Relaxed structures: LaAu2In2

Films of LaAu2In2 with (100) faces were cut to different thicknesses. Each has the bulk's composition, and bare surfaces. Indices refer to the conventional cell of the ordered crystal (I4/mmm). The in-plane lattice was held at the bulk's, and all atoms relaxed.

LaAu2In2 (I4/mmm), relaxed in PBEsol (VASP):
{"group": "I4/mmm", "cell": {"a": 4.354, "c": 12.327}, "sites": [["Au", "4e", 0, 0, 0.3922], ["In", "4d", 0, 0.5, 0.25], ["La", "2a", 0, 0, 0]]}

The (100) surface of LaAu2In2 (I4/mmm), 4.4 Å film, relaxed in r2SCAN (VASP):
10
Lattice="12.3883 0 0 0 4.4061 0 0 0 15.177" pbc="T T F"
In 3.281 0 6.122
In 9.107 0 6.122
Au 1.494 2.203 6.622
Au 10.895 2.203 6.622
La 6.194 2.203 6.968
La 0 0 8.209
Au 4.701 0 8.555
Au 7.688 0 8.555
In 2.913 2.203 9.055
In 9.476 2.203 9.055

The (100) surface of LaAu2In2 (I4/mmm), 4.4 Å film, relaxed in PBEsol (VASP):
10
Lattice="12.3269 0 0 0 4.354 0 0 0 15.177" pbc="T T F"
In 3.267 0 6.177
In 9.06 0 6.177
Au 1.444 2.177 6.587
Au 10.883 2.177 6.587
La 6.163 2.177 6.997
La 0 0 8.18
Au 4.719 0 8.59
Au 7.608 0 8.59
In 2.896 2.177 9
In 9.431 2.177 9

The (100) surface of LaAu2In2 (I4/mmm), 6.5 Å film, relaxed in r2SCAN (VASP):
15
Lattice="12.3883 0 0 0 4.4061 0 0 0 17.3541" pbc="T T F"
In 3.092 0 6.296
In 9.296 0 6.296
Au 1.341 2.203 6.698
Au 11.048 2.203 6.698
La 6.194 2.203 6.841
La 0 0 8.677
Au 4.835 0 8.677
Au 7.554 0 8.677
In 3.228 2.203 8.677
In 9.16 2.203 8.677
La 6.194 2.203 10.513
Au 1.341 2.203 10.656
Au 11.048 2.203 10.656
In 3.092 0 11.058
In 9.296 0 11.058

The (100) surface of LaAu2In2 (I4/mmm), 6.5 Å film, relaxed in PBEsol (VASP):
15
Lattice="12.3269 0 0 0 4.354 0 0 0 17.3541" pbc="T T F"
In 3.077 0 6.327
In 9.25 0 6.327
Au 1.324 2.177 6.706
Au 11.003 2.177 6.706
La 6.163 2.177 6.861
La 0 0 8.677
Au 4.823 0 8.677
Au 7.504 0 8.677
In 3.201 2.177 8.677
In 9.126 2.177 8.677
La 6.163 2.177 10.493
Au 1.324 2.177 10.648
Au 11.003 2.177 10.648
In 3.077 0 11.028
In 9.25 0 11.028

The (100) surface of LaAu2In2 (I4/mmm), 8.7 Å film, relaxed in r2SCAN (VASP):
20
Lattice="12.3883 0 0 0 4.4061 0 0 0 19.5311" pbc="T T F"
In 3.127 0 6.198
In 9.261 0 6.198
Au 1.369 2.203 6.613
Au 11.019 2.203 6.613
La 6.194 2.203 6.884
La 0 0 8.578
Au 4.824 0 8.624
Au 7.564 0 8.624
In 3.14 2.203 8.711
In 9.248 2.203 8.711
In 3.054 0 10.821
In 9.334 0 10.821
Au 1.37 2.203 10.907
Au 11.019 2.203 10.907
La 6.194 2.203 10.953
La 0 0 12.648
Au 4.825 0 12.918
Au 7.563 0 12.918
In 3.067 2.203 13.333
In 9.322 2.203 13.333

The (100) surface of LaAu2In2 (I4/mmm), 8.7 Å film, relaxed in PBEsol (VASP):
20
Lattice="12.3269 0 0 0 4.354 0 0 0 19.5311" pbc="T T F"
In 3.131 0 6.26
In 9.195 0 6.26
Au 1.35 2.177 6.628
Au 10.977 2.177 6.628
La 6.163 2.177 6.937
La 0 0 8.574
Au 4.816 0 8.674
Au 7.511 0 8.674
In 3.123 2.177 8.703
In 9.204 2.177 8.703
In 3.041 0 10.828
In 9.286 0 10.828
Au 1.347 2.177 10.857
Au 10.98 2.177 10.857
La 6.163 2.177 10.958
La 0 0 12.594
Au 4.813 0 12.903
Au 7.513 0 12.903
In 3.032 2.177 13.271
In 9.295 2.177 13.271
